Crystal record: NaLiGe2Si2N6 (Cm)

NaLiGe2Si2N6 was modelled from NaGeSiN3 (Cm; itself made from NaSi2N3 by substitution) by replacing 50% of the Na by Li in an ordered pattern.

We optimised the atoms and lattice with plane-wave PBE in Quantum ESPRESSO, keeping the symmetry. We then ran the hybrid PBE0@PBE (GPAW) on the result. For comparison we relaxed it with the machine-learned potential PET-OMAD-S.

Computing times, on virtual CPUs of a shared server
Method | k-points | One run
PBE (Quantum ESPRESSO) | 6×6×6 | 4.7 min on 2 CPUs
r2SCAN (VASP) | 6×6×6 | not given
PBE0@PBE (GPAW) | 3×3×3 | not given
PET-OMAD-S | n/a | under 1 s on 1 CPU
One run is the wall time to compute the 12-atom cell from scratch, at fixed geometry with those k-points, plus any analysis of its bands, orbitals and charges, which differs between methods.

The PBE0@PBE k-mesh misses a band edge, which was reached by a step of 0.22 eV along the PBE bands.

Property | Method and value
Band gap (eV) | PBE gives 3.33, PBE0@PBE gives 5.46
Formation energy (eV/atom) | PBE gives −0.635, PET-OMAD-S gives −0.778
Volume per atom (Å³) | PBE gives 11.32, PET-OMAD-S gives 11.07
Mean static permittivity | PBE gives 10.1
Bulk modulus (GPa) | PBE gives 148, PET-OMAD-S gives 150
Harmonic-mean electron mass (m_e) | PBE gives 0.358

In PBE the gap is indirect; the valence edge is mainly N p. Local-orbital LDA in the program SIESTA disagrees on the formation energy, giving −1.108 eV/atom.

At 0 K, PBE finds no imaginary vibration at the zone centre. Its PBE energy of mixing from NaGeSiN3 and LiGeSiN3 in the Cm structure is +32 meV/atom.

The crystal is monoclinic, Cm (No. 8), with a = 5.609 Å, b = 9.649 Å, c = 5.019 Å, β = 90.1°. Its sites are N 2a (0.267, 0, 0.082), 2a (0.750, 0, 0.547), 4b (0.129, 0.208, 0.620), 4b (0.361, 0.296, 0.145); Li 2a (0.346, 0, 0.484); Na 2a (0.665, 0, 0.011); Si 4b (0.339, 0.333, 0.488); Ge 4b (0.156, 0.167, 0.989).